Relaxed structures: HfZr

Biaxial strain was applied to HfZr in the (0001) plane. Positive strain is tensile. The atoms and the rest of the lattice relaxed, so that the only stress is the imposed one.

HfZr (P-6m2), -1.5% biaxial strain in the (0001) plane, relaxed in r2SCAN (VASP):
{"group": "P-6m2", "cell": {"a": 3.169, "c": 5.147}, "sites": [["Hf", "1d", "1/3", "2/3", 0.5], ["Zr", "1a", 0, 0, 0]]}

HfZr (P-6m2), -3% biaxial strain in the (0001) plane, relaxed in r2SCAN (VASP):
{"group": "P-6m2", "cell": {"a": 3.121, "c": 5.205}, "sites": [["Hf", "1d", "1/3", "2/3", 0.5], ["Zr", "1a", 0, 0, 0]]}

HfZr (P-6m2), -4.5% biaxial strain in the (0001) plane, relaxed in r2SCAN (VASP):
{"group": "P-6m2", "cell": {"a": 3.073, "c": 5.275}, "sites": [["Hf", "1d", "1/3", "2/3", 0.5], ["Zr", "1a", 0, 0, 0]]}

HfZr (P-6m2), -4.5% biaxial strain in the (0001) plane, relaxed in PBEsol (VASP):
{"group": "P-6m2", "cell": {"a": 3.029, "c": 5.261}, "sites": [["Hf", "1d", "1/3", "2/3", 0.5], ["Zr", "1a", 0, 0, 0]]}

HfZr (P-6m2), -4.5% biaxial strain in the (0001) plane, other dimensions held, relaxed in r2SCAN (VASP):
{"group": "P-6m2", "cell": {"a": 3.073, "c": 5.096}, "sites": [["Hf", "1d", "1/3", "2/3", 0.5], ["Zr", "1a", 0, 0, 0]]}

HfZr (P-6m2), -4.5% biaxial strain in the (0001) plane, other dimensions held, relaxed in PBEsol (VASP):
{"group": "P-6m2", "cell": {"a": 3.029, "c": 5.054}, "sites": [["Hf", "1d", "1/3", "2/3", 0.5], ["Zr", "1a", 0, 0, 0]]}
